Crystal record: TiPtSe3Te (Pm)

This crystal was derived from HfPtSe3Te (Pm; itself made from HfSe2 by substitution) by replacing Hf by Ti.

How was it computed?
r2SCAN+D3(BJ): meta-GGA DFT (VASP), gave the structure
rev-vdW-DF2: plane-wave DFT (VASP), relaxed for itself

Computing times, on virtual CPUs of a shared Intel Xeon server
Method | k-points | One run
r2SCAN+D3(BJ) (VASP) | 6×10×6 | not given
r2SCAN+D3(BJ) (GPAW) | 6×10×6 | 2.8 min on 8 CPUs
rev-vdW-DF2 (VASP) | 6×10×6 | not given
r2SCAN (GPAW) | 6×10×6 | 3.6 min on 6 CPUs
One run is the wall time to compute the 6-atom cell from scratch, at fixed geometry with those k-points, plus any analysis of its bands, orbitals and charges, which differs between methods.

The density of states is a broadened average over interpolated bands, and can be 20% or more from the value at the Fermi level itself.

Where are the atoms?
Monoclinic, Pm (No. 6), with a = 6.032 Å, b = 3.681 Å, c = 6.136 Å, β = 90.6°
Se 1a (0.206, 0, 0.160), 1b (0.286, 1/2, 0.654), 1a (0.740, 0, 0.832)
Te 1b (0.749, 1/2, 0.329)
Ti 1a (0.023, 0, 0.554)
Pt 1b (0.997, 1/2, 0.972)

What does the calculation predict?
Property | r2SCAN+D3(BJ) | rev-vdW-DF2
Formation energy (eV/atom) | −0.773 | −0.680
Volume per atom (Å³) | 22.71 | 22.49
Density of states at E_F (states/eV per atom) | 0.12 | 0.21

It has no band gap in r2SCAN+D3(BJ), and the states at the Fermi level are mainly Se p, Pt d and Ti d.